Cs5KZnSe4 (Cc)

Cs5KZnSe4 was modelled from K6ZnSe4 (P63mc) by replacing 83.3% of the K by Cs in an ordered pattern.

How was it computed?
VASP relaxed the cell in PBE, with PBE PAW potentials (K_sv, Zn, Se, Cs_sv), a 450 eV cutoff, Gaussian smearing of 0.02 eV. A copy was also relaxed with the machine-learned potential PET-OMat-S.

Computing times, on virtual CPUs of a shared server
Method | k-points | Work | Runs | Total CPU time
PBE (VASP) | 3×3×3 | 5 cells of 22 atoms, relaxed | 43 | 6.9 h
PET-OMat-S | n/a | 5 cells of 22 atoms, relaxed, some with phonons and elastic constants | 436 | 3 min
This crystal was computed as one of a series. A total includes any relaxation, mostly from another method's geometry, and further runs for band edges, spin states, other properties or references, whose cells and meshes can differ.

Where are the atoms?
Monoclinic, Cc (No. 9), with a = 11.010 Å, b = 19.105 Å, c = 8.578 Å, β = 91.7°
Cs 4a (0.2195, 0.0731, 0.942), 4a (0.4999, 0.6466, 0.456), 4a (0.2819, 0.4274, 0.465), 4a (0.2939, 0.2358, 0.635), 4a (0.4988, 0.0302, 0.637)
K 4a (0.2103, 0.2621, 0.131)
Zn 4a (0.4989, 0.1684, 0.248)
Se 4a (0.0039, 0.3324, 0.445), 4a (0.3016, 0.1058, 0.329), 4a (0.4983, 0.2961, 0.346), 4a (0.1928, 0.6057, 0.356)

What is known of its stability?
At 0 K, PET-OMat-S finds no imaginary vibration in a supercell of 44 atoms. Its PBE energy of mixing from K6ZnSe4 and Cs6ZnSe4 in the P63mc structure is +10 meV/atom.

What does the calculation predict?
Band gap (eV): PBE gives 1.49
Formation energy (eV/atom): PBE gives −1.051, PET-OMat-S gives −1.057
Volume per atom (Å³): PBE gives 40.99, PET-OMat-S gives 41.05
Bulk modulus (GPa): PET-OMat-S gives 15
Harmonic-mean electron mass (m_e): PBE gives 0.303
Harmonic-mean hole mass (m_e): PBE gives 1.51

In PBE the gap is direct; the valence edge is mainly Se p.